Trigonal Ta3NbTe8 from first principles

This crystal was built from TaSe2 (R-3m) by replacing 25% of the Ta by Nb in an ordered pattern, then replacing Se by Te.

Our DFT code relaxed the cell in r2SCAN+D3(BJ), with our DFT code's soft PAW datasets, plane waves to 500 eV, Gaussian smearing of 0.1 eV. A copy was also relaxed with the hybrid HSE06+D3(BJ) (our DFT code), rVV10 (our DFT code) and LDA (VASP).

Computing times, on virtual CPUs of a shared AMD EPYC server
Method | k-points | One run
r2SCAN+D3(BJ) (our DFT code) | 5×5×5 | 84 s on 1 CPU
r2SCAN+D3(BJ) (VASP) | 5×5×5 | not given
rVV10 (our DFT code) | 5×5×5 | 57 s on 1 CPU
LDA (VASP) | 5×5×5 | not given
r2SCAN+D3(BJ) (our DFT code, second run) | 5×5×5 | 46 s on 1 CPU
HSE06+D3(BJ) (our DFT code) | 5×5×5 | 58 s on 8 CPUs
One run is the wall time to compute the 12-atom cell from scratch, at fixed geometry with those k-points, plus any analysis of its bands, orbitals and charges, which differs between methods.

HSE06+D3(BJ) (our DFT code): In tests on layered crystals, this functional made a layer's own lattice about 1% too small, and put the layers about 3% too close. HSE06+D3(BJ) tends to make a metal's bands too wide and its moments too large, so a GGA is often nearer to measurement. The density of states is a broadened average over interpolated bands, and can be 20% or more from the value at the Fermi level itself.

The crystal is trigonal (R-3m). Its primitive cell in fractional coordinates:
a, b, c = 7.354, 7.354, 8.198 Å; α, β, γ = 116.65°, 116.65°, 60°
Te 0.7526 0.7526 0.2576
Te 0.7515 0.2534 0.2584
Te 0.2534 0.7515 0.2584
Te 0.2534 0.2534 0.2584
Te 0.2474 0.2474 0.7423
Te 0.2485 0.7466 0.7416
Te 0.7466 0.2485 0.7416
Te 0.7466 0.7466 0.7416
Nb 0 0 0
Ta 0 0.5 0
Ta 0.5 0 0
Ta 0.5 0.5 0

At 0 K, r2SCAN+D3(BJ) finds no imaginary vibration at the zone centre.

Property | r2SCAN+D3(BJ) | HSE06+D3(BJ) | rVV10 | LDA
Formation energy (eV/atom) | −0.414 | −0.434 | −0.260 | −0.351
Volume per atom (Å³) | 27.37 | 24.63 | 28.41 | 25.58
Bulk modulus (GPa) | n/a | n/a | 35 | n/a
Density of states within 0.4 eV of E_F (states/eV per atom) | 0.56 | 0.50 | 0.62 | 0.62
Shear modulus (GPa) | n/a | n/a | 20 | n/a
Highest phonon at Γ (cm⁻¹) | 245 | 265 | 226 | n/a

It has no band gap in r2SCAN+D3(BJ), and the states at the Fermi level are mainly Ta d, Te p and Nb d. It has none in HSE06+D3(BJ) either.